Relaxed structures: SnWO5

In SnWO5, every O atom was replaced by S or Se. Each began in the structure of SnWO5, and the atoms and the lattice relaxed within its symmetry.

SnWS5 (I4mm), unstable to distortion according to a learned potential, relaxed in PBEsol (VASP):
{"group": "I4mm", "cell": {"a": 5.917, "c": 11.833}, "sites": [["S", "2a", 0, 0, 0.9686], ["S", "8c", 0.2414, 0.2414, 0.2188], ["Sn", "2a", 0, 0, 0.3671], ["W", "2a", 0, 0, 0.7892]]}

SnWSe5 (I4mm), unstable to distortion according to a learned potential, relaxed in PBEsol (VASP):
{"group": "I4mm", "cell": {"a": 6.288, "c": 15.943}, "sites": [["Se", "2a", 0, 0, 0.9506], ["Se", "8c", 0.2332, 0.2332, 0.2729], ["Sn", "2a", 0, 0, 0.1502], ["W", "2a", 0, 0, 0.8076]]}
